Relaxed structures: Ag2SnGeBr6

A uniaxial stress strained Ag2SnGeBr6 along [0001]. Positive strain is tensile. The atoms and the rest of the lattice relaxed, so that the only stress is the imposed one.

Ag2SnGeBr6 (R3), relaxed in r2SCAN+SOC:
{"group": "R3", "cell": {"a": 7.409, "c": 20.494}, "sites": [["Ag", "3a", 0, 0, 0.004], ["Ag", "3a", 0, 0, 0.4892], ["Br", "9b", 0.0202, 0.3077, 0.101], ["Br", "9b", 0.0228, 0.6136, 0.2657], ["Ge", "3a", 0, 0, 0.6683], ["Sn", "3a", 0, 0, 0.1817]]}

Ag2SnGeBr6 (R3), -1.5% uniaxial strain along [0001], relaxed in HSE06:
{"group": "R3", "cell": {"a": 7.513, "c": 20.5}, "sites": [["Ag", "3a", 0, 0, 0.0003], ["Ag", "3a", 0, 0, 0.4827], ["Br", "9b", 0.0218, 0.3025, 0.1023], ["Br", "9b", 0.0289, 0.6163, 0.267], ["Ge", "3a", 0, 0, 0.6691], ["Sn", "3a", 0, 0, 0.183]]}

Ag2SnGeBr6 (R3), -1.5% uniaxial strain along [0001], relaxed in PBEsol:
{"group": "R3", "cell": {"a": 7.203, "c": 19.211}, "sites": [["Ag", "3a", 0, 0, 0.0011], ["Ag", "3a", 0, 0, 0.4915], ["Br", "9b", 0.0034, 0.3167, 0.0955], ["Br", "9b", 0.0235, 0.6427, 0.2648], ["Ge", "3a", 0, 0, 0.682], ["Sn", "3a", 0, 0, 0.1877]]}

Ag2SnGeBr6 (R3), -1.5% uniaxial strain along [0001], relaxed in r2SCAN:
{"group": "R3", "cell": {"a": 7.439, "c": 20.173}, "sites": [["Ag", "3a", 0, 0, 0.0026], ["Ag", "3a", 0, 0, 0.4872], ["Br", "9b", 0.019, 0.3064, 0.101], ["Br", "9b", 0.0246, 0.6165, 0.2658], ["Ge", "3a", 0, 0, 0.6697], ["Sn", "3a", 0, 0, 0.1834]]}

Ag2SnGeBr6 (R3), -1.5% uniaxial strain along [0001], relaxed in r2SCAN+SOC:
{"group": "R3", "cell": {"a": 7.442, "c": 20.18}, "sites": [["Ag", "3a", 0, 0, 0.0025], ["Ag", "3a", 0, 0, 0.4875], ["Br", "9b", 0.0199, 0.3066, 0.101], ["Br", "9b", 0.0246, 0.6161, 0.2658], ["Ge", "3a", 0, 0, 0.6697], ["Sn", "3a", 0, 0, 0.1831]]}

Ag2SnGeBr6 (R3), -3% uniaxial strain along [0001], relaxed in HSE06 (doubtful: two programs disagree under PBEsol):
{"group": "R3", "cell": {"a": 7.537, "c": 20.188}, "sites": [["Ag", "3a", 0, 0, 0.0012], ["Ag", "3a", 0, 0, 0.519], ["Br", "9b", 0.0527, 0.3648, 0.5645], ["Br", "9b", 0.0777, 0.7139, 0.066], ["Ge", "3a", 0, 0, 0.3292], ["Sn", "3a", 0, 0, 0.8157]]}

Ag2SnGeBr6 (R3), -3% uniaxial strain along [0001], relaxed in PBEsol (doubtful: two programs disagree under PBEsol):
{"group": "R3", "cell": {"a": 7.253, "c": 18.919}, "sites": [["Ag", "3a", 0, 0, 0.4893], ["Ag", "3a", 0, 0, 0.9992], ["Br", "9b", 0.0042, 0.3149, 0.0958], ["Br", "9b", 0.0243, 0.7163, 0.5983], ["Ge", "3a", 0, 0, 0.6831], ["Sn", "3a", 0, 0, 0.1893]]}

Ag2SnGeBr6 (R3), -3% uniaxial strain along [0001], relaxed in r2SCAN (doubtful: two programs disagree under PBEsol):
{"group": "R3", "cell": {"a": 7.471, "c": 19.865}, "sites": [["Ag", "3a", 0, 0, 0.0009], ["Ag", "3a", 0, 0, 0.4857], ["Br", "9b", 0.0191, 0.3056, 0.1009], ["Br", "9b", 0.0266, 0.6192, 0.266], ["Ge", "3a", 0, 0, 0.6713], ["Sn", "3a", 0, 0, 0.1847]]}

Ag2SnGeBr6 (R3), -3% uniaxial strain along [0001], relaxed in r2SCAN+SOC:
{"group": "R3", "cell": {"a": 7.474, "c": 19.872}, "sites": [["Ag", "3a", 0, 0, 0.0009], ["Ag", "3a", 0, 0, 0.4859], ["Br", "9b", 0.0198, 0.3058, 0.1009], ["Br", "9b", 0.0265, 0.6185, 0.266], ["Ge", "3a", 0, 0, 0.6712], ["Sn", "3a", 0, 0, 0.1846]]}

Ag2SnGeBr6 (R3), -4.5% uniaxial strain along [0001], relaxed in HSE06:
{"group": "R3", "cell": {"a": 7.56, "c": 19.875}, "sites": [["Ag", "3a", 0, 0, 0.4798], ["Ag", "3a", 0, 0, 0.9973], ["Br", "9b", 0.0209, 0.3015, 0.102], ["Br", "9b", 0.032, 0.6221, 0.2675], ["Ge", "3a", 0, 0, 0.6723], ["Sn", "3a", 0, 0, 0.1855]]}

Ag2SnGeBr6 (R3), -4.5% uniaxial strain along [0001], relaxed in PBEsol:
{"group": "R3", "cell": {"a": 7.3, "c": 18.626}, "sites": [["Ag", "3a", 0, 0, 0.0027], ["Ag", "3a", 0, 0, 0.5132], ["Br", "9b", 0.0251, 0.3534, 0.5704], ["Br", "9b", 0.0517, 0.6915, 0.0682], ["Ge", "3a", 0, 0, 0.3158], ["Sn", "3a", 0, 0, 0.8091]]}

Ag2SnGeBr6 (R3), -4.5% uniaxial strain along [0001], relaxed in r2SCAN:
{"group": "R3", "cell": {"a": 7.502, "c": 19.558}, "sites": [["Ag", "3a", 0, 0, 0.484], ["Ag", "3a", 0, 0, 0.9992], ["Br", "9b", 0.019, 0.3048, 0.1008], ["Br", "9b", 0.0284, 0.6215, 0.2662], ["Ge", "3a", 0, 0, 0.6729], ["Sn", "3a", 0, 0, 0.1861]]}

Ag2SnGeBr6 (R3), -4.5% uniaxial strain along [0001], relaxed in r2SCAN+SOC:
{"group": "R3", "cell": {"a": 7.506, "c": 19.565}, "sites": [["Ag", "3a", 0, 0, 0.0008], ["Ag", "3a", 0, 0, 0.5157], ["Br", "9b", 0.0482, 0.3617, 0.5658], ["Br", "9b", 0.0742, 0.7126, 0.0672], ["Ge", "3a", 0, 0, 0.3272], ["Sn", "3a", 0, 0, 0.814]]}

Ag2SnGeBr6 (R3), -4.5% uniaxial strain along [0001], other dimensions held, relaxed in HSE06:
{"group": "R3", "cell": {"a": 7.489, "c": 19.875}, "sites": [["Ag", "3a", 0, 0, 0.4802], ["Ag", "3a", 0, 0, 0.9982], ["Br", "9b", 0.0152, 0.3021, 0.1017], ["Br", "9b", 0.0312, 0.6257, 0.2671], ["Ge", "3a", 0, 0, 0.6727], ["Sn", "3a", 0, 0, 0.1858]]}

Ag2SnGeBr6 (R3), -4.5% uniaxial strain along [0001], other dimensions held, relaxed in PBEsol:
{"group": "R3", "cell": {"a": 7.153, "c": 18.626}, "sites": [["Ag", "3a", 0, 0, 0.0026], ["Ag", "3a", 0, 0, 0.4926], ["Br", "9b", 0.0121, 0.3452, 0.7609], ["Br", "9b", 0.0189, 0.6445, 0.2633], ["Ge", "3a", 0, 0, 0.6849], ["Sn", "3a", 0, 0, 0.1906]]}

Ag2SnGeBr6 (R3), -4.5% uniaxial strain along [0001], other dimensions held, relaxed in r2SCAN:
{"group": "R3", "cell": {"a": 7.407, "c": 19.558}, "sites": [["Ag", "3a", 0, 0, 0.0004], ["Ag", "3a", 0, 0, 0.4844], ["Br", "9b", 0.011, 0.3059, 0.1004], ["Br", "9b", 0.0268, 0.6265, 0.2658], ["Ge", "3a", 0, 0, 0.6736], ["Sn", "3a", 0, 0, 0.1864]]}

Ag2SnGeBr6 (R3), -4.5% uniaxial strain along [0001], other dimensions held, relaxed in r2SCAN+SOC:
{"group": "R3", "cell": {"a": 7.411, "c": 19.565}, "sites": [["Ag", "3a", 0, 0, 0.5158], ["Ag", "3a", 0, 0, 0.9995], ["Br", "9b", 0.039, 0.3609, 0.5662], ["Br", "9b", 0.0675, 0.7076, 0.0676], ["Ge", "3a", 0, 0, 0.3267], ["Sn", "3a", 0, 0, 0.8135]]}
